In3Ag5O4 (Cmmm)

In3Ag5O4 was modelled from In3Cu5O4 (C2/m; itself made from Cu2O by substitution) by replacing Cu by Li, then replacing Li by Ag.

VASP relaxed the cell in PBE, with PBE PAW potentials (O, Ag, In_d), a 520 eV cutoff, Gaussian smearing of 0.1 eV.

Computing times, on virtual CPUs of a shared server
Method | k-points | One run
PBE (VASP) | 6×6×5 | 2.2 min on 4 CPUs
SCAN (VASP) | 6×6×5 | 6.8 min on 8 CPUs
One run is the wall time to compute the 12-atom cell from scratch, at fixed geometry with those k-points, plus any analysis of its bands, orbitals and charges, which differs between methods.

An atom moved by 1.6 Å as the cell relaxed, so its bonds may not be those that it was built with. The cell's proportions changed by 92% as it relaxed. A machine-learned potential finds that this structure, once disturbed, distorts and gains at least 226 meV per atom. The density of states is a broadened average over interpolated bands, and can be 20% or more from the value at the Fermi level itself.

The crystal is orthorhombic (Cmmm). Its primitive cell in POSCAR format:
In3Ag5O4
1.0
3.2112 -3.8809 -0.1101
3.2112 3.8809 -0.1101
0.2911 0 8.4939
O Ag In
4 5 3
Direct
0.2512 0.2512 0.8333
0.7488 0.7488 0.8333
0.2512 0.2512 0.1667
0.7488 0.7488 0.1667
0.5 0 0.6704
0 0.5 0.6704
0 0 0.5
0.5 0 0.3296
0 0.5 0.3296
0 0 0
0.5 0.5 0
0.5 0.5 0.5

Formation energy (eV/atom): PBE gives −0.458
Volume per atom (Å³): PBE gives 17.66
Density of states within 0.4 eV of E_F (states/eV per atom): PBE gives 0.17

It has no band gap in PBE. The machine-learned potential SevenNet-0 has no result, as it relaxes the crystal to another structure.